Relaxed structures: GeSb2Te4

In GeSb2Te4, a fraction x of the Sb atoms was replaced by Bi. Every composition used one cell of 14 atoms with 4 of these sites, and the atoms and the lattice relaxed.

GeSb2Te4 (Cm), relaxed in rev-vdW-DF2 (VASP):
{"group": "Cm", "cell": {"a": 7.366, "b": 4.248, "c": 14.408, "beta": 99.8}, "sites": [["Ge", "2a", 0.0036, 0, 0.0138], ["Sb", "2a", 0.2463, 0, 0.7386], ["Sb", "2a", 0.4855, 0, 0.4547], ["Te", "2a", 0.1117, 0, 0.3321], ["Te", "2a", 0.121, 0.5, 0.863], ["Te", "2a", 0.3665, 0.5, 0.5984], ["Te", "2a", 0.3706, 0, 0.1149]]}

Ge2BiSb3Te8 (Cm), relaxed in rev-vdW-DF2 (VASP):
{"group": "Cm", "cell": {"a": 28.594, "b": 4.266, "c": 7.396, "beta": 94.95}, "sites": [["Bi", "2a", 0.132, 0.5, 0.8764], ["Ge", "2a", 0.4922, 0, 0.4957], ["Ge", "2a", 0.4926, 0.5, 0.9975], ["Sb", "2a", 0.1293, 0, 0.378], ["Sb", "2a", 0.2719, 0, 0.758], ["Sb", "2a", 0.275, 0.5, 0.2587], ["Te", "2a", 0.0672, 0, 0.6845], ["Te", "2a", 0.0677, 0.5, 0.1935], ["Te", "2a", 0.2014, 0.5, 0.5624], ["Te", "2a", 0.2027, 0, 0.0727], ["Te", "2a", 0.3336, 0.5, 0.9429], ["Te", "2a", 0.3346, 0, 0.4482], ["Te", "2a", 0.442, 0.5, 0.3116], ["Te", "2a", 0.4426, 0, 0.8147]]}

GeBiSbTe4 (Cm), relaxed in rev-vdW-DF2 (VASP):
{"group": "Cm", "cell": {"a": 28.659, "b": 4.284, "c": 7.433, "beta": 94.86}, "sites": [["Bi", "2a", 0.1295, 0.5, 0.8756], ["Bi", "2a", 0.2744, 0.5, 0.2591], ["Ge", "2a", 0.4918, 0, 0.4966], ["Ge", "2a", 0.4935, 0.5, 0.9994], ["Sb", "2a", 0.1303, 0, 0.3771], ["Sb", "2a", 0.2729, 0, 0.7561], ["Te", "2a", 0.0667, 0, 0.6819], ["Te", "2a", 0.068, 0.5, 0.1958], ["Te", "2a", 0.2005, 0.5, 0.5651], ["Te", "2a", 0.2009, 0, 0.0685], ["Te", "2a", 0.3343, 0.5, 0.9343], ["Te", "2a", 0.3359, 0, 0.4559], ["Te", "2a", 0.4424, 0.5, 0.3115], ["Te", "2a", 0.4436, 0, 0.818]]}

GeBi2Te4 (Cm), relaxed in rev-vdW-DF2 (VASP):
{"group": "Cm", "cell": {"a": 7.486, "b": 4.319, "c": 14.604, "beta": 99.85}, "sites": [["Bi", "2a", 0.247, 0, 0.7419], ["Bi", "2a", 0.484, 0, 0.4512], ["Ge", "2a", 0.0051, 0, 0.0153], ["Te", "2a", 0.1098, 0, 0.3278], ["Te", "2a", 0.1221, 0.5, 0.8676], ["Te", "2a", 0.3664, 0.5, 0.5988], ["Te", "2a", 0.3707, 0, 0.1128]]}
